Relaxed structures: Ta2W3MoN6

Biaxial strain was applied to Ta2W3MoN6 in the (11-20) plane. Positive strain is tensile. Indices refer to the conventional cell of the ordered crystal (P3m1). The atoms and the rest of the lattice relaxed, so that the only stress is the imposed one.

Ta2W3MoN6 (P3m1), +1% biaxial strain in the (11-20) plane, relaxed in PBE (VASP):
{"group": "Cm", "cell": {"a": 5.274, "b": 2.974, "c": 19.008, "beta": 90.0}, "sites": [["Mo", "2a", 0.164, 0.5, 0.2171], ["N", "2a", 0.1587, 0.5, 0.6553], ["N", "2a", 0.1622, 0.5, 0.991], ["N", "2a", 0.165, 0.5, 0.3224], ["N", "2a", 0.3367, 0, 0.1587], ["N", "2a", 0.337, 0, 0.4901], ["N", "2a", 0.342, 0, 0.8226], ["Ta", "2a", 0.1699, 0.5, 0.8856], ["Ta", "2a", 0.3314, 0, 0.7178], ["W", "2a", 0.1613, 0.5, 0.5514], ["W", "2a", 0.335, 0, 0.0539], ["W", "2a", 0.3368, 0, 0.3842]]}

Ta2W3MoN6 (P3m1), +2% biaxial strain in the (11-20) plane, relaxed in PBE (VASP):
{"group": "Cm", "cell": {"a": 5.327, "b": 2.938, "c": 19.197, "beta": 90.0}, "sites": [["Mo", "2a", 0.1608, 0.5, 0.2172], ["N", "2a", 0.1535, 0.5, 0.6553], ["N", "2a", 0.1598, 0.5, 0.9907], ["N", "2a", 0.1608, 0.5, 0.3224], ["N", "2a", 0.3391, 0, 0.1583], ["N", "2a", 0.3404, 0, 0.4903], ["N", "2a", 0.3482, 0, 0.8224], ["Ta", "2a", 0.1719, 0.5, 0.8857], ["Ta", "2a", 0.3312, 0, 0.7181], ["W", "2a", 0.1583, 0.5, 0.5518], ["W", "2a", 0.3373, 0, 0.0537], ["W", "2a", 0.3387, 0, 0.3841]]}

Ta2W3MoN6 (P3m1), +3% biaxial strain in the (11-20) plane, relaxed in PBE (VASP):
{"group": "Cm", "cell": {"a": 5.379, "b": 2.909, "c": 19.385, "beta": 90.0}, "sites": [["Mo", "2a", 0.1579, 0.5, 0.2173], ["N", "2a", 0.151, 0.5, 0.6552], ["N", "2a", 0.1569, 0.5, 0.3228], ["N", "2a", 0.1594, 0.5, 0.9904], ["N", "2a", 0.3414, 0, 0.1582], ["N", "2a", 0.3415, 0, 0.4905], ["N", "2a", 0.3512, 0, 0.8221], ["Ta", "2a", 0.1721, 0.5, 0.8856], ["Ta", "2a", 0.3322, 0, 0.7182], ["W", "2a", 0.156, 0.5, 0.5521], ["W", "2a", 0.3394, 0, 0.3843], ["W", "2a", 0.3408, 0, 0.0534]]}

Ta2W3MoN6 (P3m1), +3% biaxial strain in the (11-20) plane, other dimensions held, relaxed in PBE (VASP):
{"group": "Cm", "cell": {"a": 5.379, "b": 3.015, "c": 19.385, "beta": 90.0}, "sites": [["Mo", "2a", 0.1636, 0.5, 0.2166], ["N", "2a", 0.1577, 0.5, 0.6555], ["N", "2a", 0.1632, 0.5, 0.9909], ["N", "2a", 0.1649, 0.5, 0.3228], ["N", "2a", 0.3384, 0, 0.1584], ["N", "2a", 0.3386, 0, 0.8226], ["N", "2a", 0.3395, 0, 0.4907], ["Ta", "2a", 0.1667, 0.5, 0.8855], ["Ta", "2a", 0.331, 0, 0.7178], ["W", "2a", 0.1605, 0.5, 0.5517], ["W", "2a", 0.3369, 0, 0.0536], ["W", "2a", 0.3389, 0, 0.384]]}
